Relaxed structures: Na2PbI4

In Na2PbI4, one Pb atom in 4 was replaced by Ga, Sn or Sb. All runs used one cell of 28 atoms, in which the atoms and the lattice relaxed.

Ga substituting for Pb in Na2PbI4 (Cmmm), 1 in 4, spin-polarized, relaxed in r2SCAN:
{"group": "Fmmm", "cell": {"a": 9.11, "b": 18.265, "c": 25.902}, "sites": [["Ga", "4a", 0, 0, 0], ["I", "8i", 0, 0, 0.1164], ["I", "8i", 0, 0, 0.375], ["I", "16k", 0.25, 0.1234, 0.25], ["I", "16m", 0, 0.2491, 0.3752], ["I", "16o", 0.2328, 0.1182, 0], ["Na", "32p", 0.2485, 0.1245, 0.1244], ["Pb", "4b", 0, 0, 0.5], ["Pb", "8c", 0, 0.25, 0.25]]}

Ga substituting for Pb in Na2PbI4 (Cmmm), 1 in 4, spin-polarized, relaxed in PBEsol:
{"group": "Fmmm", "cell": {"a": 8.988, "b": 18.081, "c": 25.589}, "sites": [["Ga", "4b", 0, 0, 0.5], ["I", "8i", 0, 0, 0.1254], ["I", "8i", 0, 0, 0.3836], ["I", "16k", 0.25, 0.123, 0.25], ["I", "16m", 0, 0.2492, 0.1246], ["I", "16o", 0.232, 0.1182, 0.5], ["Na", "32p", 0.2487, 0.1245, 0.3755], ["Pb", "4a", 0, 0, 0], ["Pb", "8c", 0, 0.25, 0.25]]}

Ga substituting for Pb in Na2PbI4 (Cmmm), 1 in 4, spin-polarized, relaxed in r2SCAN+rVV10:
{"group": "Fmmm", "cell": {"a": 9.009, "b": 17.933, "c": 25.494}, "sites": [["Ga", "4a", 0, 0, 0], ["I", "8i", 0, 0, 0.1178], ["I", "8i", 0, 0, 0.3734], ["I", "16k", 0.25, 0.1207, 0.25], ["I", "16m", 0, 0.249, 0.3767], ["I", "16o", 0.2329, 0.1208, 0], ["Na", "32p", 0.2488, 0.1246, 0.1245], ["Pb", "4b", 0, 0, 0.5], ["Pb", "8c", 0, 0.25, 0.25]]}

Ga substituting for Pb in Na2PbI4 (Cmmm), 1 in 4, spin-polarized, relaxed in HSE06:
{"group": "Fmmm", "cell": {"a": 9.147, "b": 18.437, "c": 26.103}, "sites": [["Ga", "4a", 0, 0, 0], ["I", "8i", 0, 0, 0.115], ["I", "8i", 0, 0, 0.3762], ["I", "16k", 0.25, 0.1256, 0.25], ["I", "16m", 0, 0.2491, 0.374], ["I", "16o", 0.2324, 0.1159, 0], ["Na", "32p", 0.2484, 0.1245, 0.1242], ["Pb", "4b", 0, 0, 0.5], ["Pb", "8c", 0, 0.25, 0.25]]}

Ga substituting for Pb in Na2PbI4 (Cmmm), 1 in 4, spin-polarized, relaxed in HSE12s:
{"group": "Fmmm", "cell": {"a": 9.137, "b": 18.407, "c": 26.072}, "sites": [["Ga", "4b", 0, 0, 0.5], ["I", "8i", 0, 0, 0.1238], ["I", "8i", 0, 0, 0.3851], ["I", "16k", 0.25, 0.1256, 0.25], ["I", "16m", 0, 0.2491, 0.1261], ["I", "16o", 0.2323, 0.1159, 0.5], ["Na", "32p", 0.2484, 0.1245, 0.3758], ["Pb", "4a", 0, 0, 0], ["Pb", "8c", 0, 0.25, 0.25]]}

Sn substituting for Pb in Na2PbI4 (Cmmm), 1 in 4, relaxed in r2SCAN:
{"group": "Fmmm", "cell": {"a": 9.176, "b": 18.278, "c": 26.035}, "sites": [["I", "8i", 0, 0, 0.1229], ["I", "8i", 0, 0, 0.3755], ["I", "16k", 0.25, 0.1242, 0.25], ["I", "16m", 0, 0.2498, 0.3745], ["I", "16o", 0.2467, 0.1243, 0], ["Na", "32p", 0.2497, 0.1249, 0.1249], ["Pb", "4b", 0, 0, 0.5], ["Pb", "8c", 0, 0.25, 0.25], ["Sn", "4a", 0, 0, 0]]}

Sn substituting for Pb in Na2PbI4 (Cmmm), 1 in 4, relaxed in PBEsol:
{"group": "Fmmm", "cell": {"a": 9.055, "b": 18.076, "c": 25.696}, "sites": [["I", "8i", 0, 0, 0.1232], ["I", "8i", 0, 0, 0.3752], ["I", "16k", 0.25, 0.1238, 0.25], ["I", "16m", 0, 0.2499, 0.3749], ["I", "16o", 0.2466, 0.1246, 0], ["Na", "32p", 0.2497, 0.1249, 0.1249], ["Pb", "4b", 0, 0, 0.5], ["Pb", "8c", 0, 0.25, 0.25], ["Sn", "4a", 0, 0, 0]]}

Sn substituting for Pb in Na2PbI4 (Cmmm), 1 in 4, relaxed in r2SCAN+rVV10:
{"group": "Fmmm", "cell": {"a": 9.066, "b": 17.955, "c": 25.628}, "sites": [["I", "8i", 0, 0, 0.1244], ["I", "8i", 0, 0, 0.374], ["I", "16k", 0.25, 0.1215, 0.25], ["I", "16m", 0, 0.2498, 0.376], ["I", "16o", 0.2467, 0.127, 0], ["Na", "32p", 0.2498, 0.1249, 0.1249], ["Pb", "4b", 0, 0, 0.5], ["Pb", "8c", 0, 0.25, 0.25], ["Sn", "4a", 0, 0, 0]]}

Sn substituting for Pb in Na2PbI4 (Cmmm), 1 in 4, relaxed in HSE06:
{"group": "Fmmm", "cell": {"a": 9.219, "b": 18.441, "c": 26.241}, "sites": [["I", "8i", 0, 0, 0.1217], ["I", "8i", 0, 0, 0.3767], ["I", "16k", 0.25, 0.1264, 0.25], ["I", "16m", 0, 0.2498, 0.3733], ["I", "16o", 0.2467, 0.1221, 0], ["Na", "32p", 0.2497, 0.1249, 0.1249], ["Pb", "4b", 0, 0, 0.5], ["Pb", "8c", 0, 0.25, 0.25], ["Sn", "4a", 0, 0, 0]]}

Sn substituting for Pb in Na2PbI4 (Cmmm), 1 in 4, relaxed in HSE12s:
{"group": "Fmmm", "cell": {"a": 9.211, "b": 18.407, "c": 26.211}, "sites": [["I", "8i", 0, 0, 0.1217], ["I", "8i", 0, 0, 0.3767], ["I", "16k", 0.25, 0.1264, 0.25], ["I", "16m", 0, 0.2498, 0.3733], ["I", "16o", 0.2467, 0.1221, 0], ["Na", "32p", 0.2497, 0.1249, 0.1249], ["Pb", "4b", 0, 0, 0.5], ["Pb", "8c", 0, 0.25, 0.25], ["Sn", "4a", 0, 0, 0]]}

Sb substituting for Pb in Na2PbI4 (Cmmm), 1 in 4, spin-polarized, relaxed in r2SCAN (doubtful):
{"group": "Fmmm", "cell": {"a": 9.19, "b": 18.351, "c": 25.887}, "sites": [["I", "8i", 0, 0, 0.1182], ["I", "8i", 0, 0, 0.3745], ["I", "16k", 0.25, 0.1245, 0.25], ["I", "16m", 0, 0.2486, 0.1252], ["I", "16o", 0.2442, 0.1277, 0.5], ["Na", "32p", 0.2464, 0.1261, 0.3762], ["Pb", "4b", 0, 0, 0.5], ["Pb", "8c", 0, 0.25, 0.25], ["Sb", "4a", 0, 0, 0]]}

Sb substituting for Pb in Na2PbI4 (Cmmm), 1 in 4, spin-polarized, relaxed in PBEsol (doubtful):
{"group": "Fmmm", "cell": {"a": 9.193, "b": 17.963, "c": 25.529}, "sites": [["I", "8i", 0, 0, 0.1189], ["I", "8i", 0, 0, 0.3739], ["I", "16k", 0.25, 0.1242, 0.25], ["I", "16m", 0, 0.2486, 0.1245], ["I", "16o", 0.2474, 0.1242, 0.5], ["Na", "32p", 0.2465, 0.1259, 0.3758], ["Pb", "4b", 0, 0, 0.5], ["Pb", "8c", 0, 0.25, 0.25], ["Sb", "4a", 0, 0, 0]]}

Sb substituting for Pb in Na2PbI4 (Cmmm), 1 in 4, spin-polarized, relaxed in r2SCAN+rVV10:
{"group": "Fmmm", "cell": {"a": 9.064, "b": 18.043, "c": 25.51}, "sites": [["I", "8i", 0, 0, 0.1198], ["I", "8i", 0, 0, 0.3731], ["I", "16k", 0.25, 0.1216, 0.25], ["I", "16m", 0, 0.2488, 0.1238], ["I", "16o", 0.2444, 0.1305, 0.5], ["Na", "32p", 0.2467, 0.1259, 0.376], ["Pb", "4b", 0, 0, 0.5], ["Pb", "8c", 0, 0.25, 0.25], ["Sb", "4a", 0, 0, 0]]}
